Relaxed structures: ScFeSi

Films of ScFeSi with (100) faces were cut to different thicknesses. Each has the bulk's composition, and bare surfaces. Indices refer to the conventional cell of the ordered crystal (I4/mmm). The in-plane lattice was held at the bulk's, and all atoms relaxed.

ScFeSi (I4/mmm), relaxed in r2SCAN:
{"group": "I4/mmm", "cell": {"a": 3.889, "c": 12.29}, "sites": [["Fe", "4c", 0, 0.5, 0], ["Sc", "4e", 0, 0, 0.1473], ["Si", "4e", 0, 0, 0.3932]]}

The (100) surface of ScFeSi (I4/mmm), 3.8 Å film, spin-polarized, relaxed in PBEsol:
12
Lattice="12.3241 0 0 0 3.8369 0 0 0 14.9193" pbc="T T F"
Fe 6.162 0 6.154
Sc 3.995 1.918 6.365
Sc 8.329 1.918 6.365
Si 1.27 1.918 6.8
Si 11.054 1.918 6.8
Fe 0 0 7.382
Fe 6.162 1.918 7.537
Si 4.892 0 8.12
Si 7.432 0 8.12
Sc 2.167 0 8.554
Sc 10.157 0 8.554
Fe 0 1.918 8.765

The (100) surface of ScFeSi (I4/mmm), 3.8 Å film, spin-polarized, relaxed in r2SCAN (doubtful):
12
Lattice="12.29 0 0 0 3.889 0 0 0 14.9193" pbc="T T F"
Fe 6.145 0 5.899
Sc 3.91 1.945 6.285
Sc 8.38 1.945 6.285
Si 1.263 1.945 6.941
Si 11.027 1.945 6.941
Fe 0 0 7.425
Fe 6.145 1.945 7.494
Si 4.882 0 7.979
Si 7.408 0 7.979
Sc 2.235 0 8.634
Sc 10.055 0 8.634
Fe 0 1.945 9.02

The (100) surface of ScFeSi (I4/mmm), 5.8 Å film, spin-polarized, relaxed in PBEsol:
18
Lattice="12.3241 0 0 0 3.8369 0 0 0 16.8386" pbc="T T F"
Si 1.283 1.918 6.47
Sc 4.377 1.918 6.493
Sc 7.947 1.918 6.493
Si 11.041 1.918 6.47
Fe 6.162 0 6.59
Fe 0 0 6.908
Sc 2.081 0 8.419
Si 4.827 0 8.419
Si 7.497 0 8.419
Sc 10.243 0 8.419
Fe 0 1.918 8.419
Fe 6.162 1.918 8.419
Fe 0 0 9.93
Fe 6.162 0 10.248
Sc 4.377 1.918 10.346
Sc 7.947 1.918 10.346
Si 1.283 1.918 10.369
Si 11.041 1.918 10.369

The (100) surface of ScFeSi (I4/mmm), 7.7 Å film, spin-polarized, relaxed in PBEsol:
24
Lattice="12.3241 0 0 0 3.8369 0 0 0 18.7579" pbc="T T F"
Si 1.247 1.918 6.443
Si 11.077 1.918 6.443
Sc 4.401 1.918 6.535
Sc 7.923 1.918 6.535
Fe 6.162 0 6.629
Fe 0 0 6.83
Sc 1.999 0 8.362
Sc 10.325 0 8.362
Si 4.803 0 8.45
Si 7.521 0 8.45
Fe 0 1.918 8.458
Fe 6.162 1.918 8.519
Fe 0 0 10.239
Fe 6.162 0 10.299
Si 1.359 1.918 10.308
Si 10.965 1.918 10.308
Sc 4.163 1.918 10.396
Sc 8.161 1.918 10.396
Fe 6.162 1.918 11.928
Fe 0 1.918 12.129
Sc 1.761 0 12.223
Sc 10.563 0 12.223
Si 4.915 0 12.314
Si 7.409 0 12.314

The (100) surface of ScFeSi (I4/mmm), 7.7 Å film, spin-polarized, relaxed in r2SCAN (doubtful):
24
Lattice="12.29 0 0 0 3.889 0 0 0 18.7579" pbc="T T F"
Fe 6.145 0 6.312
Si 1.236 1.945 6.503
Sc 4.188 1.945 6.47
Sc 8.102 1.945 6.47
Si 11.054 1.945 6.503
Fe 0 0 7.019
Si 4.759 0 8.283
Si 7.531 0 8.283
Fe 6.145 1.945 8.438
Sc 2.012 0 8.491
Sc 10.278 0 8.491
Fe 0 1.945 8.569
Fe 6.145 0 10.189
Fe 0 0 10.319
Sc 4.133 1.945 10.267
Sc 8.157 1.945 10.267
Si 1.386 1.945 10.475
Si 10.904 1.945 10.475
Fe 6.145 1.945 11.739
Sc 1.957 0 12.288
Si 4.909 0 12.255
Si 7.381 0 12.255
Sc 10.333 0 12.288
Fe 0 1.945 12.446

The (100) surface of ScFeSi (I4/mmm), 9.6 Å film, spin-polarized, relaxed in PBEsol:
30
Lattice="12.3241 0 0 0 3.8369 0 0 0 20.6772" pbc="T T F"
Si 1.265 1.918 6.496
Sc 4.379 1.918 6.514
Sc 7.945 1.918 6.514
Si 11.059 1.918 6.496
Fe 0 0 6.608
Fe 6.162 0 6.559
Sc 1.932 0 8.417
Si 4.831 0 8.414
Si 7.493 0 8.414
Sc 10.393 0 8.417
Fe 6.162 1.918 8.406
Fe 0 1.918 8.475
Fe 0 0 10.339
Fe 6.162 0 10.339
Si 1.371 1.918 10.339
Sc 4.307 1.918 10.339
Sc 8.017 1.918 10.339
Si 10.953 1.918 10.339
Fe 0 1.918 12.203
Sc 1.932 0 12.26
Si 4.831 0 12.263
Si 7.493 0 12.263
Sc 10.393 0 12.26
Fe 6.162 1.918 12.271
Fe 0 0 14.069
Fe 6.162 0 14.118
Si 1.265 1.918 14.181
Sc 4.379 1.918 14.163
Sc 7.945 1.918 14.163
Si 11.059 1.918 14.181
